Cubic Y6Al2N from first principles

Y6Al2N was modelled from Y6Al2O (Fm-3m) by replacing O by N.

How was it computed?
We optimised the atoms and lattice with plane-wave r2SCAN in our DFT code, keeping the symmetry. For comparison we relaxed it with PBEsol (our DFT code).

Computing times, on virtual CPUs of a shared AMD EPYC server
Method | k-points | One run
r2SCAN (our DFT code) | 6×6×6 | 22 s on 1 CPU
PBEsol (our DFT code) | 6×6×6 | 23 s on 1 CPU
MS-B86bl (VASP) | 6×6×6 | not given
LAK (VASP) | 6×6×6 | not given
HSE06 (our DFT code) | 6×6×6 | 32 s on 6 CPUs
One run is the wall time to compute the 9-atom cell from scratch, at fixed geometry with those k-points, plus any analysis of its bands, orbitals and charges, which differs between methods.

The resistivity is only the part that phonons cause in a perfect, ordered crystal, by the Boltzmann equation with harmonic phonons and no thermal expansion. ABINIT's is scaled to our DFT code's PBEsol plasma energy. In tests, half of 74 compounds measured 1.1 to 2 times r2SCAN's value, or 1.2 to 2.1 times PBEsol's, in part from their defects. A quarter measured more, carbides often several times as much, and a few about a third less than was computed.

Where are the atoms?
The crystal is cubic (Fm-3m). Its primitive cell in POSCAR format:
Y6Al2N
1.0
0 4.8018 4.8018
4.8018 0 4.8018
4.8018 4.8018 0
N Al Y
1 2 6
Direct
0 0 0
0.25 0.25 0.25
0.75 0.75 0.75
0.7553 0.2447 0.2447
0.2447 0.7553 0.7553
0.2447 0.7553 0.2447
0.7553 0.2447 0.7553
0.2447 0.2447 0.7553
0.7553 0.7553 0.2447

What does the calculation predict?
Method | Formation energy (eV/atom) | Volume per atom (Å³) | Resistivity from phonons at 300 K (mean over directions), in μΩ cm | Bulk modulus (GPa)
r2SCAN | −0.650 | 24.60 | 89.9 | n/a
PBEsol | −0.616 | 23.75 | 57.3 | 66

It has no band gap in r2SCAN, and the states at the Fermi level are mainly Y d. It has none in HSE06 either. In ABINIT, PBEsol gives a resistivity from phonons at 300 K (mean over directions) of 61.9 μΩ cm (while in our DFT code it gives 57.3 μΩ cm).

What is known of its stability?
At 0 K, r2SCAN finds no imaginary vibration in a supercell of 72 atoms, though the machine-learned potential SevenNet-l3i5 finds it unstable, with imaginary vibration at the zone centre (down to 56i cm⁻¹).